Relaxed structures: Sc5InN6

One point defect at a time was put into Sc5InN6: Sc vacancy (site 1 of 3); In-on-Sc antisite (site 1 of 3); Li interstitial. The perfect cell has 36 atoms. Its lattice was held, and the atoms relaxed.

A neutral Sc vacancy (site 1 of 3) in Sc5InN6 (P-3m1), 36-atom cell, spin-polarized, relaxed in PBEsol (Quantum ESPRESSO):
{"group": "P31m", "cell": {"a": 5.52, "c": 15.507}, "sites": [["In", "3c", 0, 0.6748, 0.0022], ["N", "1a", 0, 0, 0.4186], ["N", "1a", 0, 0, 0.9126], ["N", "2b", "1/3", "2/3", 0.4205], ["N", "2b", "1/3", "2/3", 0.9083], ["N", "3c", 0, 0.333, 0.5836], ["N", "3c", 0, 0.3555, 0.0834], ["N", "3c", 0, 0.6409, 0.2575], ["N", "3c", 0, 0.667, 0.7478], ["Sc", "1a", 0, 0, 0.6647], ["Sc", "2b", "1/3", "2/3", 0.1716], ["Sc", "2b", "1/3", "2/3", 0.6647], ["Sc", "3c", 0, 0.3246, 0.331], ["Sc", "3c", 0, 0.3355, 0.8315], ["Sc", "3c", 0, 0.6646, 0.4982]]}

A neutral In-on-Sc antisite (site 1 of 3) in Sc5InN6 (P-3m1), 36-atom cell, relaxed in PBEsol (Quantum ESPRESSO):
{"group": "P31m", "cell": {"a": 5.52, "c": 15.507}, "sites": [["In", "1a", 0, 0, 0.1721], ["In", "3c", 0, 0.6681, 0.9984], ["N", "1a", 0, 0, 0.417], ["N", "1a", 0, 0, 0.9102], ["N", "2b", "1/3", "2/3", 0.4186], ["N", "2b", "1/3", "2/3", 0.9102], ["N", "3c", 0, 0.3331, 0.583], ["N", "3c", 0, 0.3368, 0.0861], ["N", "3c", 0, 0.6538, 0.2541], ["N", "3c", 0, 0.6667, 0.7479], ["Sc", "1a", 0, 0, 0.6655], ["Sc", "2b", "1/3", "2/3", 0.1681], ["Sc", "2b", "1/3", "2/3", 0.6656], ["Sc", "3c", 0, 0.3336, 0.8309], ["Sc", "3c", 0, 0.3343, 0.3357], ["Sc", "3c", 0, 0.6663, 0.5007]]}

A neutral Li interstitial in Sc5InN6 (P-3m1), 36-atom cell, relaxed in PBEsol (Quantum ESPRESSO):
{"group": "P31m", "cell": {"a": 5.52, "c": 15.507}, "sites": [["In", "3c", 0, 0.6272, 0.9946], ["Li", "1a", 0, 0, 0.0435], ["N", "1a", 0, 0, 0.4183], ["N", "1a", 0, 0, 0.9173], ["N", "2b", "1/3", "2/3", 0.418], ["N", "2b", "1/3", "2/3", 0.907], ["N", "3c", 0, 0.3226, 0.0876], ["N", "3c", 0, 0.3344, 0.5833], ["N", "3c", 0, 0.6643, 0.2528], ["N", "3c", 0, 0.6669, 0.7484], ["Sc", "1a", 0, 0, 0.1848], ["Sc", "1a", 0, 0, 0.663], ["Sc", "2b", "1/3", "2/3", 0.1705], ["Sc", "2b", "1/3", "2/3", 0.6632], ["Sc", "3c", 0, 0.3296, 0.8265], ["Sc", "3c", 0, 0.3357, 0.3387], ["Sc", "3c", 0, 0.6679, 0.5009]]}
